Relaxed structures: MgZnSi2P4

In MgZnSi2P4, one Mg atom in 5 was replaced by Be, In or Au. All runs used one cell of 40 atoms, in which the atoms and the lattice relaxed.

Be substituting for Mg in MgZnSi2P4 (I-4), 1 in 5, relaxed in r2SCAN:
{"group": "I-4", "cell": {"a": 12.213, "c": 10.445}, "sites": [["Be", "2a", 0, 0, 0], ["Mg", "8g", 0.0964, 0.3029, 0.4983], ["P", "8g", 0.0349, 0.6482, 0.8722], ["P", "8g", 0.0432, 0.148, 0.1165], ["P", "8g", 0.0518, 0.1381, 0.6278], ["P", "8g", 0.0683, 0.6522, 0.3673], ["P", "8g", 0.2396, 0.2482, 0.8696], ["Si", "2b", 0, 0, 0.5], ["Si", "2d", 0, 0.5, 0.75], ["Si", "8g", 0.0999, 0.8034, 0.2465], ["Si", "8g", 0.1015, 0.2946, 0], ["Zn", "2c", 0, 0.5, 0.25], ["Zn", "8g", 0.099, 0.8027, 0.7542]]}

Be substituting for Mg in MgZnSi2P4 (I-4), 1 in 5, relaxed in PBEsol:
{"group": "I-4", "cell": {"a": 12.168, "c": 10.419}, "sites": [["Be", "2a", 0, 0, 0], ["Mg", "8g", 0.0958, 0.3036, 0.4983], ["P", "8g", 0.0346, 0.649, 0.8717], ["P", "8g", 0.0435, 0.1466, 0.1159], ["P", "8g", 0.0513, 0.1385, 0.6282], ["P", "8g", 0.0686, 0.6515, 0.3664], ["P", "8g", 0.2406, 0.2488, 0.869], ["Si", "2b", 0, 0, 0.5], ["Si", "2d", 0, 0.5, 0.75], ["Si", "8g", 0.0997, 0.8035, 0.246], ["Si", "8g", 0.102, 0.294, 0.0001], ["Zn", "2c", 0, 0.5, 0.25], ["Zn", "8g", 0.0991, 0.8031, 0.7545]]}

In substituting for Mg in MgZnSi2P4 (I-4), 1 in 5, relaxed in r2SCAN:
{"group": "I-4", "cell": {"a": 12.347, "c": 10.45}, "sites": [["In", "2a", 0, 0, 0], ["Mg", "8g", 0.0988, 0.3008, 0.4993], ["P", "8g", 0.0367, 0.6473, 0.8714], ["P", "8g", 0.0491, 0.1649, 0.1321], ["P", "8g", 0.0517, 0.1371, 0.6279], ["P", "8g", 0.0649, 0.652, 0.3702], ["P", "8g", 0.237, 0.2472, 0.8717], ["Si", "2b", 0, 0, 0.5], ["Si", "2d", 0, 0.5, 0.75], ["Si", "8g", 0.1004, 0.3004, 0.9983], ["Si", "8g", 0.1023, 0.8007, 0.2518], ["Zn", "2c", 0, 0.5, 0.25], ["Zn", "8g", 0.0992, 0.7975, 0.7482]]}

In substituting for Mg in MgZnSi2P4 (I-4), 1 in 5, relaxed in PBEsol:
{"group": "I-4", "cell": {"a": 12.305, "c": 10.423}, "sites": [["In", "2a", 0, 0, 0], ["Mg", "8g", 0.0984, 0.301, 0.4992], ["P", "8g", 0.0369, 0.6479, 0.871], ["P", "8g", 0.0498, 0.1643, 0.1326], ["P", "8g", 0.051, 0.1375, 0.6283], ["P", "8g", 0.0649, 0.6512, 0.3693], ["P", "8g", 0.2376, 0.2478, 0.8713], ["Si", "2b", 0, 0, 0.5], ["Si", "2d", 0, 0.5, 0.75], ["Si", "8g", 0.1005, 0.3001, 0.9983], ["Si", "8g", 0.1023, 0.8009, 0.2517], ["Zn", "2c", 0, 0.5, 0.25], ["Zn", "8g", 0.0992, 0.7975, 0.7483]]}

Au substituting for Mg in MgZnSi2P4 (I-4), 1 in 5, spin-polarized, relaxed in r2SCAN:
{"group": "I-4", "cell": {"a": 12.356, "c": 10.365}, "sites": [["Au", "2a", 0, 0, 0], ["Mg", "8g", 0.0997, 0.2994, 0.501], ["P", "8g", 0.0358, 0.647, 0.8717], ["P", "8g", 0.0479, 0.1614, 0.1201], ["P", "8g", 0.0524, 0.1358, 0.6304], ["P", "8g", 0.0627, 0.6538, 0.369], ["P", "8g", 0.2379, 0.2487, 0.8699], ["Si", "2b", 0, 0, 0.5], ["Si", "2d", 0, 0.5, 0.75], ["Si", "8g", 0.0992, 0.8012, 0.2461], ["Si", "8g", 0.1019, 0.3019, 0.9991], ["Zn", "2c", 0, 0.5, 0.25], ["Zn", "8g", 0.0989, 0.802, 0.7539]]}

Au substituting for Mg in MgZnSi2P4 (I-4), 1 in 5, spin-polarized, relaxed in PBEsol:
{"group": "I-4", "cell": {"a": 12.309, "c": 10.342}, "sites": [["Au", "2a", 0, 0, 0], ["Mg", "8g", 0.0993, 0.2997, 0.5009], ["P", "8g", 0.036, 0.6479, 0.8712], ["P", "8g", 0.0486, 0.1597, 0.1202], ["P", "8g", 0.0516, 0.1363, 0.6307], ["P", "8g", 0.0627, 0.6532, 0.368], ["P", "8g", 0.2383, 0.2491, 0.8696], ["Si", "2b", 0, 0, 0.5], ["Si", "2d", 0, 0.5, 0.75], ["Si", "8g", 0.099, 0.8017, 0.2458], ["Si", "8g", 0.102, 0.3014, 0.9996], ["Zn", "2c", 0, 0.5, 0.25], ["Zn", "8g", 0.0992, 0.802, 0.7536]]}
